Relaxed structures: ThGa2

Biaxial strain was applied to ThGa2 in the (001) plane. Positive strain is tensile. The atoms and the rest of the lattice relaxed, so that the only stress is the imposed one.

ThGa2 (I41/amd), relaxed in r2SCAN (our DFT code):
{"group": "I4_1/amd", "origin": 2, "cell": {"a": 4.268, "c": 14.612}, "sites": [["Ga", "8e", 0, 0.25, 0.2916], ["Th", "4a", 0, 0.25, 0.875]]}

ThGa2 (I41/amd), relaxed in PBEsol (our DFT code):
{"group": "I4_1/amd", "origin": 2, "cell": {"a": 4.211, "c": 14.591}, "sites": [["Ga", "8e", 0, 0.25, 0.7919], ["Th", "4b", 0, 0.25, 0.375]]}

ThGa2 (I41/amd), relaxed in AM05 (VASP):
{"group": "I4_1/amd", "origin": 2, "cell": {"a": 4.207, "c": 14.586}, "sites": [["Ga", "8e", 0, 0.25, 0.7919], ["Th", "4b", 0, 0.25, 0.375]]}

ThGa2 (I41/amd), -0.8% biaxial strain in the (001) plane, relaxed in r2SCAN (our DFT code):
{"group": "I4_1/amd", "origin": 2, "cell": {"a": 4.234, "c": 14.704}, "sites": [["Ga", "8e", 0, 0.25, 0.792], ["Th", "4b", 0, 0.25, 0.375]]}

ThGa2 (I41/amd), -0.8% biaxial strain in the (001) plane, relaxed in PBEsol (our DFT code):
{"group": "I4_1/amd", "origin": 2, "cell": {"a": 4.177, "c": 14.665}, "sites": [["Ga", "8e", 0, 0.25, 0.7921], ["Th", "4b", 0, 0.25, 0.375]]}

ThGa2 (I41/amd), -0.8% biaxial strain in the (001) plane, relaxed in AM05 (VASP):
{"group": "I4_1/amd", "origin": 2, "cell": {"a": 4.174, "c": 14.659}, "sites": [["Ga", "8e", 0, 0.25, 0.2921], ["Th", "4a", 0, 0.25, 0.875]]}

ThGa2 (I41/amd), +0.8% biaxial strain in the (001) plane, relaxed in r2SCAN (our DFT code):
{"group": "I4_1/amd", "origin": 2, "cell": {"a": 4.302, "c": 14.549}, "sites": [["Ga", "8e", 0, 0.25, 0.7914], ["Th", "4b", 0, 0.25, 0.375]]}

ThGa2 (I41/amd), +0.8% biaxial strain in the (001) plane, relaxed in PBEsol (our DFT code):
{"group": "I4_1/amd", "origin": 2, "cell": {"a": 4.245, "c": 14.511}, "sites": [["Ga", "8e", 0, 0.25, 0.7916], ["Th", "4b", 0, 0.25, 0.375]]}

ThGa2 (I41/amd), +0.8% biaxial strain in the (001) plane, relaxed in AM05 (VASP):
{"group": "I4_1/amd", "origin": 2, "cell": {"a": 4.241, "c": 14.508}, "sites": [["Ga", "8e", 0, 0.25, 0.2916], ["Th", "4a", 0, 0.25, 0.875]]}

ThGa2 (I41/amd), +1.6% biaxial strain in the (001) plane, relaxed in r2SCAN (our DFT code):
{"group": "I4_1/amd", "origin": 2, "cell": {"a": 4.336, "c": 14.49}, "sites": [["Ga", "8e", 0, 0.25, 0.7911], ["Th", "4b", 0, 0.25, 0.375]]}

ThGa2 (I41/amd), +1.6% biaxial strain in the (001) plane, relaxed in PBEsol (our DFT code):
{"group": "I4_1/amd", "origin": 2, "cell": {"a": 4.278, "c": 14.434}, "sites": [["Ga", "8e", 0, 0.25, 0.7912], ["Th", "4b", 0, 0.25, 0.375]]}

ThGa2 (I41/amd), +1.6% biaxial strain in the (001) plane, relaxed in AM05 (VASP):
{"group": "I4_1/amd", "origin": 2, "cell": {"a": 4.275, "c": 14.438}, "sites": [["Ga", "8e", 0, 0.25, 0.7912], ["Th", "4b", 0, 0.25, 0.375]]}

ThGa2 (I41/amd), +1.6% biaxial strain in the (001) plane, other dimensions held, relaxed in r2SCAN (our DFT code):
{"group": "I4_1/amd", "origin": 2, "cell": {"a": 4.336, "c": 14.612}, "sites": [["Ga", "8e", 0, 0.25, 0.7913], ["Th", "4b", 0, 0.25, 0.375]]}

ThGa2 (I41/amd), +1.6% biaxial strain in the (001) plane, other dimensions held, relaxed in PBEsol (our DFT code):
{"group": "I4_1/amd", "origin": 2, "cell": {"a": 4.278, "c": 14.591}, "sites": [["Ga", "8e", 0, 0.25, 0.7915], ["Th", "4b", 0, 0.25, 0.375]]}

ThGa2 (I41/amd), +1.6% biaxial strain in the (001) plane, other dimensions held, relaxed in AM05 (VASP):
{"group": "I4_1/amd", "origin": 2, "cell": {"a": 4.275, "c": 14.586}, "sites": [["Ga", "8e", 0, 0.25, 0.7915], ["Th", "4b", 0, 0.25, 0.375]]}
